Relaxed structures: In7PAs4Sb2

One point defect at a time was put into In7PAs4Sb2: As vacancy (site 3 of 4); In-on-As antisite (site 4 of 4); Sb vacancy (site 1 of 2). The perfect cell has 42 atoms. Its lattice was held, and the atoms relaxed.

A neutral As vacancy (site 3 of 4) in In7PAs4Sb2 (R3m), 42-atom cell, relaxed in r2SCAN:
41
Lattice="0 -7.602 0 -6.5835 3.801 0 2.1945 -1.267 -25.133" pbc="T T T"
As -0.002 -5.07 -24.917
As -2.194 -1.264 -24.917
As -4.385 2.532 -24.902
In -0.001 -5.07 -22.236
In -2.194 -1.265 -22.236
In -4.386 2.532 -22.216
P -2.185 -3.795 -21.443
P -4.389 -0.011 -21.443
P -0.006 0.004 -21.443
In -2.19 -3.799 -18.846
In -4.388 -0.005 -18.846
In -0.003 0.001 -18.847
As -2.221 1.282 -17.95
As -4.388 -2.567 -17.95
As 0.029 -2.518 -17.95
In -4.393 -2.631 -15.262
In 0.082 -2.482 -15.262
In -2.277 1.315 -15.262
As -0.002 -5.065 -14.535
As -2.198 -1.267 -14.535
In -4.389 2.534 -13.107
In 0 -5.067 -11.894
In -2.195 -1.267 -11.894
Sb -2.44 -3.943 -11.107
Sb 0.245 -0.141 -11.106
Sb -4.389 0.284 -11.107
In -2.262 -3.839 -8.263
In 0.066 -0.038 -8.262
In -4.39 0.078 -8.263
Sb -0.048 -2.561 -7.102
Sb -4.389 -2.479 -7.102
Sb -2.149 1.241 -7.103
In -4.388 -2.521 -4.227
In -0.011 -2.541 -4.227
In -2.184 1.261 -4.229
As -4.389 2.534 -3.365
As 0 -5.069 -3.331
As -2.193 -1.266 -3.331
In 0.001 -5.07 -0.651
In -2.192 -1.266 -0.651
In -4.391 2.535 -0.674

A neutral As vacancy (site 3 of 4) in In7PAs4Sb2 (R3m), 42-atom cell, relaxed in PBEsol (doubtful: it relaxed to a cell whose proportions differ from the given one's by over 8%):
41
Lattice="0 -7.568 0 -6.5541 3.784 0 2.1847 -1.2613 -25.0152" pbc="T T T"
As -0.003 -5.048 -24.794
As -2.184 -1.257 -24.794
As -4.365 2.52 -24.779
In -0.002 -5.047 -22.122
In -2.184 -1.259 -22.122
In -4.366 2.521 -22.1
P -2.175 -3.778 -21.339
P -4.37 -0.012 -21.339
P -0.006 0.003 -21.341
In -2.181 -3.783 -18.755
In -4.368 -0.004 -18.755
In 0 0 -18.757
As -4.369 -2.553 -17.862
As 0.027 -2.508 -17.862
As -2.208 1.275 -17.863
In -4.374 -2.612 -15.19
In 0.075 -2.474 -15.19
In -2.26 1.305 -15.191
As -0.002 -5.041 -14.44
As -2.189 -1.261 -14.44
In -4.368 2.522 -13.19
In -0.001 -5.046 -11.802
In -2.185 -1.261 -11.802
Sb -2.488 -3.958 -11.073
Sb 0.302 -0.174 -11.071
Sb -4.37 0.349 -11.073
In -2.265 -3.829 -8.238
In 0.079 -0.045 -8.237
In -4.371 0.091 -8.238
Sb -0.058 -2.556 -7.068
Sb -4.37 -2.456 -7.068
Sb -2.129 1.229 -7.07
In -4.369 -2.508 -4.203
In -0.013 -2.531 -4.203
In -2.173 1.255 -4.206
As -4.37 2.523 -3.352
As -0.001 -5.047 -3.311
As -2.184 -1.26 -3.311
In -4.371 2.524 -0.668
In 0.001 -5.048 -0.64
In -2.182 -1.261 -0.64

A neutral In-on-As antisite (site 4 of 4) in In7PAs4Sb2 (R3m), 42-atom cell, relaxed in r2SCAN:
42
Lattice="0 -7.602 0 -6.5835 3.801 0 2.1945 -1.267 -25.133" pbc="T T T"
As 0.001 -5.06 -24.996
As -2.191 -1.269 -24.997
As -4.395 2.529 -24.996
In -2.183 -1.274 -22.351
In 0 -5.048 -22.349
In -4.406 2.524 -22.349
P -0.002 -7.575 -21.638
P -2.219 -3.813 -21.638
P -4.368 -0.012 -21.629
In -0.011 -7.539 -19.075
In -2.254 -3.823 -19.075
In -4.335 -0.031 -19.062
As -2.194 -6.326 -18.156
As -4.397 -2.539 -18.156
In -0.001 -2.533 -18.075
In -2.192 -6.334 -15.484
In -4.388 -2.536 -15.484
In 0.006 -2.538 -15.36
As -4.359 -5.053 -14.582
As 0.002 -5.102 -14.582
As -2.219 -1.253 -14.589
In 0.002 -5.113 -11.979
In -4.349 -5.048 -11.979
In -2.229 -1.247 -11.985
Sb -2.161 -3.783 -10.858
Sb -4.416 0.015 -10.858
Sb 0.001 -0.038 -10.858
In -2.186 -3.797 -8.068
In -4.395 0.004 -8.068
In 0.001 -0.009 -8.068
Sb -4.388 -2.534 -6.975
Sb 0.001 -2.534 -6.95
Sb -2.194 1.267 -6.975
In -2.194 -6.332 -4.143
In -4.392 -2.536 -4.143
In 0.003 -2.536 -4.123
As -4.386 -5.066 -3.317
As 0 -5.071 -3.317
As -2.196 -1.266 -3.333
In -4.388 -5.066 -0.668
In -0.001 -5.07 -0.668
In -2.197 -1.266 -0.69

A neutral In-on-As antisite (site 4 of 4) in In7PAs4Sb2 (R3m), 42-atom cell, relaxed in PBEsol (doubtful: it relaxed to a cell whose proportions differ from the given one's by over 8%):
42
Lattice="0 -7.568 0 -6.5541 3.784 0 2.1847 -1.2613 -25.0152" pbc="T T T"
As 0.002 -5.038 -24.868
As -2.181 -1.263 -24.869
As -4.375 2.517 -24.868
In 0 -5.027 -22.227
In -2.173 -1.268 -22.23
In -4.385 2.513 -22.227
P -0.001 -7.544 -21.528
P -2.206 -3.795 -21.528
P -4.35 -0.011 -21.52
In -0.01 -7.506 -18.974
In -2.244 -3.807 -18.974
In -4.316 -0.031 -18.962
As -2.185 -6.299 -18.079
As -4.376 -2.527 -18.079
In -0.001 -2.522 -18.008
In -2.184 -6.306 -15.425
In -4.37 -2.524 -15.425
In 0.005 -2.525 -15.292
As 0.001 -5.077 -14.531
As -4.341 -5.031 -14.531
As -2.209 -1.248 -14.538
In 0.003 -5.093 -11.934
In -4.326 -5.024 -11.934
In -2.222 -1.24 -11.94
Sb -2.147 -3.764 -10.812
Sb -4.399 0.017 -10.812
Sb 0.002 -0.042 -10.812
In -2.177 -3.779 -8.035
In -4.376 0.004 -8.035
In 0 -0.009 -8.035
Sb -4.369 -2.523 -6.942
Sb 0.001 -2.523 -6.916
Sb -2.184 1.261 -6.942
In -2.185 -6.303 -4.124
In -4.373 -2.524 -4.124
In 0.003 -2.524 -4.103
As -4.367 -5.043 -3.297
As 0 -5.049 -3.297
As -2.187 -1.26 -3.313
In -4.368 -5.044 -0.657
In -0.001 -5.048 -0.657
In -2.187 -1.26 -0.678

A neutral Sb vacancy (site 1 of 2) in In7PAs4Sb2 (R3m), 42-atom cell, relaxed in r2SCAN:
41
Lattice="0 -7.602 0 -6.5835 3.801 0 2.1945 -1.267 -25.133" pbc="T T T"
As -0.001 -5.077 -25.003
As -2.187 -1.262 -25.003
As -4.395 2.538 -25.002
In 0.001 -5.068 -22.33
In -2.194 -1.267 -22.33
In -4.387 2.533 -22.33
P -2.193 -3.802 -21.574
P -4.387 0 -21.574
P 0.002 -0.001 -21.576
In -2.193 -3.804 -18.99
In -4.386 0 -18.99
In 0.001 0 -18.991
As -4.387 -2.535 -18.135
As 0.002 -2.535 -18.135
As -2.192 1.266 -18.124
In -4.386 -2.534 -15.473
In 0.002 -2.536 -15.473
In -2.189 1.264 -15.457
As 0.011 -5.065 -14.603
As -2.191 -1.278 -14.603
As -4.393 2.536 -14.614
In -0.024 -5.087 -11.953
In -2.19 -1.236 -11.953
In -4.363 2.519 -11.969
Sb -2.197 -3.801 -10.771
Sb -4.39 0.002 -10.771
Sb 0.009 -0.005 -10.763
In -2.24 -4.417 -7.893
In -3.878 0.348 -7.893
In -0.506 0.292 -7.876
Sb -0.029 -2.559 -7.225
Sb -4.381 -2.496 -7.225
In -4.386 -2.53 -4.408
In -0.002 -2.539 -4.408
In -2.192 1.265 -3.839
As 0.048 -5.043 -3.404
As -2.192 -1.321 -3.404
As -4.435 2.56 -3.415
In 0.012 -5.061 -0.722
In -2.194 -1.281 -0.722
In -4.402 2.541 -0.729

A neutral Sb vacancy (site 1 of 2) in In7PAs4Sb2 (R3m), 42-atom cell, relaxed in PBEsol (doubtful: it relaxed to a cell whose proportions differ from the given one's by over 8%):
41
Lattice="0 -7.568 0 -6.5541 3.784 0 2.1847 -1.2613 -25.0152" pbc="T T T"
As -0.001 -5.05 -24.898
As -2.181 -1.259 -24.898
As -4.374 2.525 -24.897
In 0 -5.044 -22.233
In -2.186 -1.262 -22.233
In -4.368 2.522 -22.234
P -2.184 -3.785 -21.479
P -4.368 0 -21.479
P 0.001 0 -21.482
In -2.184 -3.786 -18.904
In -4.367 0 -18.904
In -0.001 0 -18.907
As -4.368 -2.523 -18.045
As 0.001 -2.523 -18.045
As -2.183 1.261 -18.034
In -4.368 -2.523 -15.39
In 0.001 -2.524 -15.39
In -2.181 1.259 -15.375
As 0.01 -5.042 -14.521
As -2.183 -1.272 -14.521
As -4.374 2.525 -14.526
In -0.041 -5.069 -11.879
In -2.184 -1.214 -11.879
In -4.331 2.501 -11.887
Sb -2.189 -3.769 -10.677
Sb -4.384 -0.004 -10.677
Sb 0.014 -0.008 -10.673
In -2.202 -4.415 -7.817
In -3.832 0.331 -7.817
In -0.533 0.308 -7.808
Sb -4.364 -2.508 -7.218
Sb -0.01 -2.535 -7.218
In -4.368 -2.521 -4.409
In -0.001 -2.525 -4.409
In -2.183 1.261 -3.889
As 0.048 -5.019 -3.414
As -2.183 -1.316 -3.414
As -4.417 2.55 -3.417
In 0.005 -5.042 -0.741
In -2.185 -1.267 -0.741
In -4.376 2.526 -0.744
